Relaxed structures: RbAgH2Br4

In RbAgH2Br4, every Br atom was replaced by Cl or I. Each began in the structure of RbAgH2Br4, and the atoms and the lattice relaxed within its symmetry.

RbAgH2Br4 (I222), relaxed in PBEsol+D3 (GPAW):
{"group": "I222", "cell": {"a": 6.138, "b": 7.826, "c": 8.545}, "sites": [["Ag", "2c", 0, 0, 0.5], ["Br", "8k", 0.2062, 0.3535, 0.8125], ["H", "4j", 0, 0.5, 0.1783], ["Rb", "2a", 0, 0, 0]]}

RbAgH2Br4 (I222), relaxed in r2SCAN+D3(BJ) (our DFT code):
{"group": "I222", "cell": {"a": 6.294, "b": 7.979, "c": 8.576}, "sites": [["Ag", "2c", 0, 0, 0.5], ["Br", "8k", 0.2018, 0.3575, 0.8111], ["H", "4j", 0, 0.5, 0.1804], ["Rb", "2a", 0, 0, 0]]}

RbAgH2Cl4 (I222), relaxed in PBEsol (our DFT code):
{"group": "I222", "cell": {"a": 5.857, "b": 7.619, "c": 8.375}, "sites": [["Ag", "2c", 0, 0, 0.5], ["Cl", "8k", 0.1997, 0.3641, 0.8141], ["H", "4j", 0, 0.5, 0.1791], ["Rb", "2a", 0, 0, 0]]}

RbAgH2Cl4 (I222), relaxed in PBEsol+D3 (GPAW):
{"group": "I222", "cell": {"a": 5.808, "b": 7.374, "c": 8.221}, "sites": [["Ag", "2c", 0, 0, 0.5], ["Cl", "8k", 0.1992, 0.3587, 0.8112], ["H", "4j", 0, 0.5, 0.1818], ["Rb", "2a", 0, 0, 0]]}

RbAgH2I4 (I222), relaxed in PBEsol (our DFT code):
{"group": "I222", "cell": {"a": 6.569, "b": 8.709, "c": 9.229}, "sites": [["Ag", "2c", 0, 0, 0.5], ["H", "4j", 0, 0.5, 0.1711], ["I", "8k", 0.2173, 0.3525, 0.819], ["Rb", "2a", 0, 0, 0]]}

RbAgH2I4 (I222), relaxed in PBEsol+D3 (GPAW):
{"group": "I222", "cell": {"a": 6.603, "b": 8.476, "c": 8.877}, "sites": [["Ag", "2c", 0, 0, 0.5], ["H", "4j", 0, 0.5, 0.1737], ["I", "8k", 0.2151, 0.3475, 0.8153], ["Rb", "2a", 0, 0, 0]]}

RbAgH2I4 (I222), relaxed in r2SCAN+D3(BJ) (our DFT code):
{"group": "I222", "cell": {"a": 6.74, "b": 8.674, "c": 9.122}, "sites": [["Ag", "2c", 0, 0, 0.5], ["H", "4j", 0, 0.5, 0.1743], ["I", "8k", 0.2127, 0.353, 0.8155], ["Rb", "2a", 0, 0, 0]]}

RbAgH2Cl4 (I222), held on the lattice of RbAgH2Br4, relaxed in r2SCAN (our DFT code):
{"group": "I222", "cell": {"a": 6.307, "b": 8.098, "c": 8.777}, "sites": [["Ag", "2c", 0, 0, 0.5], ["Cl", "8k", 0.1977, 0.3825, 0.8168], ["H", "4j", 0, 0.5, 0.1763], ["Rb", "2a", 0, 0, 0]]}

RbAgH2Cl4 (I222), held on the lattice of RbAgH2Br4, relaxed in PBEsol (our DFT code):
{"group": "I222", "cell": {"a": 6.15, "b": 8.075, "c": 8.729}, "sites": [["Ag", "2c", 0, 0, 0.5], ["Cl", "8k", 0.2025, 0.3815, 0.8185], ["H", "4j", 0, 0.5, 0.1743], ["Rb", "2a", 0, 0, 0]]}

RbAgH2Cl4 (I222), held on the lattice of RbAgH2Br4, relaxed in PBEsol+D3 (GPAW):
{"group": "I222", "cell": {"a": 6.138, "b": 7.826, "c": 8.544}, "sites": [["Ag", "2c", 0, 0, 0.5], ["Cl", "8k", 0.1992, 0.3742, 0.8184], ["H", "4j", 0, 0.5, 0.1742], ["Rb", "2a", 0, 0, 0]]}
